Orthorhombic Y4BSeS2 from first principles

This crystal was built from Y4BSe3 (Cmmm) by replacing 66.7% of the Se by S in an ordered pattern, then rearranging the B and S atoms into a pattern of space group Imma.

We optimised the atoms and lattice with plane-wave r2SCAN in our DFT code, keeping the symmetry. For comparison we relaxed it with PBEsol (our DFT code) and the machine-learned potential PET-MAD-S 1.6.

Computing times, on virtual CPUs of a shared Intel Xeon server
Method | k-points | One run
r2SCAN (our DFT code) | 5×5×5 | 4.6 min on 2 CPUs
r2SCAN (VASP) | 5×5×5 | not given
PBEsol (our DFT code) | 5×5×5 | 3.2 min on 1 CPU
r2SCAN+SOC (our DFT code) | 5×5×5 | 5.5 min on 2 CPUs
HSE06 (our DFT code) | 5×5×5 | 3.8 min on 8 CPUs
HISS (our DFT code) | 5×5×5 | 3.8 min on 8 CPUs
PET-MAD-S 1.6 | n/a | 1 s on 1 CPU
One run is the wall time to compute the 16-atom cell from scratch, at fixed geometry with those k-points, plus any analysis of its bands, orbitals and charges, which differs between methods.

The formation energy's elemental references include the S8 molecule. The density of states is a broadened average over interpolated bands, and can be 20% or more from the value at the Fermi level itself.

data_Y4BSeS2
_symmetry_space_group_name_H-M 'Imma'
_symmetry_Int_Tables_number 74
_cell_length_a 7.845
_cell_length_b 11.1
_cell_length_c 7.855
_cell_angle_alpha 90
_cell_angle_beta 90
_cell_angle_gamma 90
loop_
_atom_site_label
_atom_site_fract_x
_atom_site_fract_y
_atom_site_fract_z
S1 0.25 0.25 0.25
Se1 0.25 0.25 0.75
B1 0 0 0.5
S2 0 0 0
Y1 0 0.25 0.4934
Y2 0 0.25 0.0097
Y3 0.25 0.0032 0.25

At 0 K, PBEsol finds no imaginary vibration at the zone centre. In r2SCAN another ordering, of space group Cmmm, lies 100 meV/atom lower.

Formation energy (eV/atom): r2SCAN gives −1.773, PBEsol gives −1.616, PET-MAD-S 1.6 gives −1.728
Volume per atom (Å³): r2SCAN gives 21.37, PBEsol gives 20.56, PET-MAD-S 1.6 gives 21.68
Bulk modulus (GPa): PBEsol gives 98, PET-MAD-S 1.6 gives 85
Density of states within 0.4 eV of E_F (states/eV per atom): r2SCAN gives 0.31, PBEsol gives 0.32

It has no band gap in r2SCAN, and the states at the Fermi level are mainly Y d. It has none in HSE06 or HISS either.